Relaxed structures: Sb2Se2Te

Shear strain was applied to Sb2Se2Te between [11-20] and [0001]. The strain is the decrease of the right angle between them, in hundredths of a radian. Only the atoms relaxed in the strained cells.

Sb2Se2Te (R3m), +1.2% shear strain between [11-20] and [0001], relaxed in HSE06+D3 (VASP):
5
Lattice="2.0444 0.0127 3.5411 2.0444 0.0127 -3.5411 -1.9871 9.846 1.1804" pbc="T T T"
Te 2.018 1.797 -1.18
Sb 4.07 0.057 0.001
Sb 0.055 6.243 -0.001
Se 2.107 4.76 1.18
Se 0.048 8.043 2.361

Sb2Se2Te (R3m), +1.2% shear strain between [11-20] and [0001], relaxed in r2SCAN+D3(BJ) (VASP):
5
Lattice="2.0551 0.0126 3.5595 2.0551 0.0126 -3.5595 -1.9974 9.8282 1.1865" pbc="T T T"
Te 2.031 1.816 -1.186
Sb 4.093 0.062 0.001
Sb 0.054 6.225 -0.001
Se 2.116 4.733 1.186
Se 0.048 8.027 2.373

Sb2Se2Te (R3m), +1.2% shear strain between [11-20] and [0001], relaxed in PBEsol+D3(BJ) (SIESTA):
5
Lattice="2.0479 0.012 3.5471 2.0479 0.012 -3.5471 -1.9905 9.335 1.1824" pbc="T T T"
Te 2.038 1.909 -1.181
Sb -0.007 0.12 0
Sb 0.044 5.846 -0.001
Se 2.095 4.307 1.182
Se 0.047 7.61 2.365

Sb2Se2Te (R3m), +2.4% shear strain between [11-20] and [0001], relaxed in HSE06+D3 (VASP):
5
Lattice="2.0444 0.0253 3.5411 2.0444 0.0253 -3.5411 -1.9298 9.8334 1.1804" pbc="T T T"
Te 1.992 1.808 -1.178
Sb 4.051 0.081 0.002
Sb 0.11 6.245 -0.002
Se 2.17 4.775 1.178
Se 0.097 8.044 2.36

Sb2Se2Te (R3m), +2.4% shear strain between [11-20] and [0001], relaxed in rev-vdW-DF2 (VASP):
5
Lattice="2.0726 0.0249 3.5898 2.0726 0.0249 -3.5898 -1.9564 9.6601 1.1966" pbc="T T T"
Te 2.033 1.885 -1.193
Sb 4.117 0.125 0.003
Sb 0.102 6.093 -0.003
Se 2.186 4.584 1.194
Se 0.097 7.896 2.393

Sb2Se2Te (R3m), +2.4% shear strain between [11-20] and [0001], relaxed in r2SCAN+D3(BJ) (VASP):
5
Lattice="2.0551 0.0253 3.5595 2.0551 0.0253 -3.5595 -1.9398 9.8156 1.1865" pbc="T T T"
Te 2.007 1.827 -1.184
Sb 4.076 0.085 0.003
Sb 0.108 6.227 -0.003
Se 2.176 4.747 1.184
Se 0.097 8.027 2.373

Sb2Se2Te (R3m), +2.4% shear strain between [11-20] and [0001], relaxed in PBEsol+D3(BJ) (SIESTA):
5
Lattice="2.0479 0.024 3.5471 2.0479 0.024 -3.5471 -1.9331 9.323 1.1824" pbc="T T T"
Te 2.027 1.918 -1.179
Sb -0.016 0.118 0.003
Sb 0.089 5.847 -0.002
Se 2.144 4.323 1.179
Se 0.095 7.61 2.365

Sb2Se2Te (R3m), +3.6% shear strain between [11-20] and [0001], relaxed in HSE06+D3 (VASP):
5
Lattice="2.0444 0.038 3.5411 2.0444 0.038 -3.5411 -1.8725 9.8207 1.1804" pbc="T T T"
Te 1.966 1.817 -1.175
Sb 4.033 0.104 0.005
Sb 0.165 6.247 -0.005
Se 2.233 4.791 1.175
Se 0.145 8.043 2.361

Sb2Se2Te (R3m), +3.6% shear strain between [11-20] and [0001], relaxed in rev-vdW-DF2 (VASP):
5
Lattice="2.0726 0.0373 3.5898 2.0726 0.0373 -3.5898 -1.8982 9.6476 1.1966" pbc="T T T"
Te 2.013 1.893 -1.19
Sb 4.102 0.146 0.007
Sb 0.154 6.096 -0.006
Se 2.244 4.601 1.19
Se 0.146 7.896 2.393

Sb2Se2Te (R3m), +3.6% shear strain between [11-20] and [0001], relaxed in r2SCAN+D3(BJ) (VASP):
5
Lattice="2.0551 0.0379 3.5595 2.0551 0.0379 -3.5595 -1.8822 9.803 1.1865" pbc="T T T"
Te 1.982 1.836 -1.18
Sb 4.059 0.108 0.006
Sb 0.162 6.229 -0.005
Se 2.238 4.764 1.181
Se 0.145 8.027 2.373

Sb2Se2Te (R3m), +3.6% shear strain between [11-20] and [0001], relaxed in PBEsol+D3(BJ) (SIESTA):
5
Lattice="2.0479 0.036 3.5471 2.0479 0.036 -3.5471 -1.8757 9.311 1.1824" pbc="T T T"
Te 2.015 1.925 -1.174
Sb 0.135 5.85 -0.006
Se 2.193 4.34 1.174
Se 0.142 7.611 2.364
Sb 2.023 0.15 3.554
